Computed properties of Sb4S3SeTe2 (R3m)

The starting structure is that of Sb2Te3 (R-3m), with 1/2 of the Te replaced by S and 1/6 of the Te replaced by Se in one ordered arrangement.

Structure relaxed by rVV10 in our DFT code. Relaxed separately: the machine-learned potential MACE-MPA-0+D3(BJ).

Computing times, on virtual CPUs of a shared AMD EPYC server
Method | k-points | One run
rVV10 (our DFT code) | 7×7×1 | 38 s on 1 CPU
r2SCAN+D3(BJ) (our DFT code) | 7×7×1 | 38 s on 1 CPU
MN15-L (VASP) | 7×7×1 | not given
PBEsol0 (our DFT code) | 4×4×1 | 1.9 min on 1 CPU
HSE06+D3(BJ) (our DFT code) | 3×3×1 | 58 s on 1 CPU
HSE06+D3(BJ) (VASP) | 3×3×1 | not given
MACE-MPA-0+D3(BJ) | n/a | under 1 s on 1 CPU
One run is the wall time to compute the 10-atom cell from scratch, at fixed geometry with those k-points, plus any analysis of its bands, orbitals and charges, which differs between methods. Semilocal runs correct the energies, forces and stresses of HSE06+D3(BJ) (our DFT code) and HSE06+D3(BJ) (VASP) for a coarse k-mesh, and a single run's time leaves them out.

The formation energy's elemental references include the S8 molecule. The geometry comes from the rVV10 functional, which tends to make lattice constants too large, by up to about 3%.

Property | Method and value
Formation energy (eV/atom) | rVV10 gives −0.236, MACE-MPA-0+D3(BJ) gives −0.248
Bulk modulus (GPa) | rVV10 gives 39, MACE-MPA-0+D3(BJ) gives 34
Shear modulus (GPa) | rVV10 gives 21, MACE-MPA-0+D3(BJ) gives 16

At 0 K, rVV10 finds no imaginary vibration at the zone centre, though MACE-MPA-0+D3(BJ) finds it unstable, with imaginary vibration in a supercell of 40 atoms (down to 33i cm⁻¹).

{"space_group": "R3m (No. 160, hexagonal axes)", "abc_angstrom": [4.137, 4.137, 57.447], "angles": [90, 90, 120], "sites": [["S", "3a", 0, 0, 0.3914], ["S", "3a", 0, 0, 0.1017], ["S", "3a", 0, 0, 0.0033], ["Se", "3a", 0, 0, 0.6122], ["Sb", "3a", 0, 0, 0.3065], ["Sb", "3a", 0, 0, 0.1992], ["Sb", "3a", 0, 0, 0.7916], ["Sb", "3a", 0, 0, 0.7013], ["Te", "3a", 0, 0, 0.8977], ["Te", "3a", 0, 0, 0.4951]]}